Computed properties of Sn2SiGeO8 (Pmmn)

This crystal was built from SnGeO4 (I41md; itself made from SnO2 by substitution) by replacing 50% of the Ge by Si in an ordered pattern, then rearranging the Ge and Sn atoms into a pattern of space group Pmmn.

Method
The geometry is from r2SCAN (VASP, 520 eV cutoff) under symmetry constraints. Values from PBEsol (VASP) and the machine-learned potential MACE-MPA-0 follow a separate relaxation.

Computing times, on virtual CPUs of a shared server
Method | k-points | One run
r2SCAN (VASP) | 3×3×3 | not given
r2SCAN (GPAW) | 3×3×3 | 3.2 min on 8 CPUs
PBEsol (VASP) | 3×3×3 | not given
LAK (VASP) | 3×3×3 | not given
MACE-MPA-0 | n/a | 1.5 s on 1 CPU
One run is the wall time to compute the 24-atom cell from scratch, at fixed geometry with those k-points, plus any analysis of its bands, orbitals and charges, which differs between methods.

Properties
Property | Method and value
Band gap (eV) | r2SCAN gives 2.47, PBEsol gives 1.61
Formation energy (eV/atom) | r2SCAN gives −2.051, PBEsol gives −1.954, MACE-MPA-0 gives −1.970
Volume per atom (Å³) | r2SCAN gives 10.33, PBEsol gives 10.40, MACE-MPA-0 gives 10.70
Bulk modulus (GPa) | MACE-MPA-0 gives 192
Harmonic-mean electron mass (m_e) | r2SCAN gives 0.263, PBEsol gives 0.233
Harmonic-mean hole mass (m_e) | r2SCAN gives 1.43, PBEsol gives 1.39

In r2SCAN the gap is direct in this ordered cell; the valence edge is mainly O p; the conduction edge is mainly O s and Sn s.

Stability
At 0 K, MACE-MPA-0 finds no imaginary vibration at the zone centre.

Structure
Orthorhombic, Pmmn (No. 59, origin choice 1), with a = 6.408 Å, b = 6.453 Å, c = 5.995 Å
O 4f (0.319, 0, 0.532), 4f (0.306, 0, 0.973), 4e (0, 0.200, 0.232), 4e (0, 0.192, 0.764)
Si 2b (0, 1/2, 0.241)
Ge 2a (0, 0, 0.995)
Sn 2a (0, 0, 0.498), 2b (1/2, 0, 0.246)